Trigonal VWN from first principles

VWN was derived from TiWN (P31m; itself made from Nb2N by substitution) by replacing Ti by V.

The geometry is from r2SCAN (our DFT code, 500 eV cutoff) under symmetry constraints. Values from PBEsol (our DFT code) follow a separate relaxation.

Computing times, on virtual CPUs of a shared AMD EPYC server
Method | k-points | One run
r2SCAN (our DFT code) | 7×7×7 | 52 s on 1 CPU
PBEsol (our DFT code) | 7×7×7 | 27 s on 1 CPU
MN15-L (VASP) | 7×7×7 | not given
r2SCAN+rVV10 (our DFT code) | 7×7×7 | 38 s on 1 CPU
HSE06 (our DFT code) | 7×7×7 | 79 s on 6 CPUs
HSEsol (our DFT code) | 7×7×7 | 73 s on 6 CPUs
PBEsol+DMFT (w2dynamics) | 10×10×10 | not given
One run is the wall time to compute the 9-atom cell from scratch, at fixed geometry with those k-points, plus any analysis of its bands, orbitals and charges, which differs between methods. DMFT's k-points and times are for primitive cells, which can have fewer atoms, and one run covers its bands and all the iterations of its loop.

The resistivity is only the part that phonons cause in a perfect, ordered crystal, by the Boltzmann equation with harmonic phonons and no thermal expansion. In tests, half of 74 compounds measured 1.1 to 2 times r2SCAN's value, or 1.2 to 2.1 times PBEsol's, in part from their defects. A quarter measured more, carbides often several times as much, and a few about a third less than was computed. Spin-orbit coupling is left out, and can matter with W: in tests with Ta, W, Re, Ir and Pt, leaving it out put the resistivity 4 to 36% low. With a mean free path under about 3 nm a real metal's resistivity begins to saturate. That is left out, and may be why PBEsol puts titanium's and vanadium's about 25% high. Vanadium's is 60% high in r2SCAN, which makes its coupling too strong. The mean over directions is the inverse of the mean conductivity, and is near a polycrystal's value.

Formation energy (eV/atom): r2SCAN gives −0.619, PBEsol gives −0.694
Volume per atom (Å³): r2SCAN gives 11.33, PBEsol gives 11.17
Resistivity from phonons at 300 K (mean over directions), in μΩ cm: r2SCAN gives 60.7, PBEsol gives 46.7
Bulk modulus (GPa): PBEsol gives 321

It has no band gap in r2SCAN, and the states at the Fermi level are mainly V d and W d. It has none in HSE06 or HSEsol either. The machine-learned potential MACE-MPA-0 disagrees on the bulk modulus, giving 231 GPa. Dynamical mean-field theory (PBEsol+DMFT in w2dynamics; U = 5.8 eV and J = 0.64 eV on V d; a static U of 6 eV on N p) describes the paramagnet at 600 K. Such results depend on U and J, and some true Mott insulators stay metals. The paramagnet is a Fermi liquid. It has a mass enhancement of 1.2 and no large unscreened d moment.

At 0 K, r2SCAN finds no imaginary vibration in a supercell of 108 atoms, though the machine-learned potential MACE-MPA-0 finds a vibration that is very soft or unstable.

Trigonal, P31m (No. 157), with a = 5.017 Å, c = 4.678 Å
N 2b (1/3, 2/3, 0.517), 1a (0, 0, 0.979)
V 3c (0, 0.3273, 0.748)
W 3c (0, 0.6741, 0.248)